Relaxed structures: LiNbO3

Biaxial strain was applied to LiNbO3 in the (0001) plane. Positive strain is tensile. The atoms and the rest of the lattice relaxed, so that the only stress is the imposed one.

LiNbO3 (R3c), -3% biaxial strain in the (0001) plane, relaxed in LDA (VASP):
{"group": "R3c", "cell": {"a": 4.92, "c": 13.966}, "sites": [["Li", "6a", 0, 0, 0.2141], ["Nb", "6a", 0, 0, 0.0027], ["O", "18b", 0.0147, 0.3672, 0.2705]]}

LiNbO3 (R3c), -1.5% biaxial strain in the (0001) plane, relaxed in LDA (VASP):
{"group": "R3c", "cell": {"a": 4.996, "c": 13.825}, "sites": [["Li", "6a", 0, 0, 0.2162], ["Nb", "6a", 0, 0, 0.0022], ["O", "18b", 0.0135, 0.3717, 0.2699]]}

LiNbO3 (R3c), +1.5% biaxial strain in the (0001) plane, relaxed in LDA (VASP):
{"group": "R3c", "cell": {"a": 5.148, "c": 13.564}, "sites": [["Li", "6a", 0, 0, 0.2805], ["Nb", "6a", 0, 0, 0.4986], ["O", "18b", 0.0482, 0.3446, 0.0643]]}

LiNbO3 (R3c), +3% biaxial strain in the (0001) plane, relaxed in LDA (VASP):
{"group": "R3c", "cell": {"a": 5.224, "c": 13.449}, "sites": [["Li", "6a", 0, 0, 0.2205], ["Nb", "6a", 0, 0, 0.0011], ["O", "18b", 0.0103, 0.3872, 0.2689]]}

LiNbO3 (R3c), +3% biaxial strain in the (0001) plane, other dimensions held, relaxed in LDA (VASP):
{"group": "R3c", "cell": {"a": 5.224, "c": 13.69}, "sites": [["Li", "6a", 0, 0, 0.2189], ["Nb", "6a", 0, 0, 0.0013], ["O", "18b", 0.0097, 0.3895, 0.2693]]}
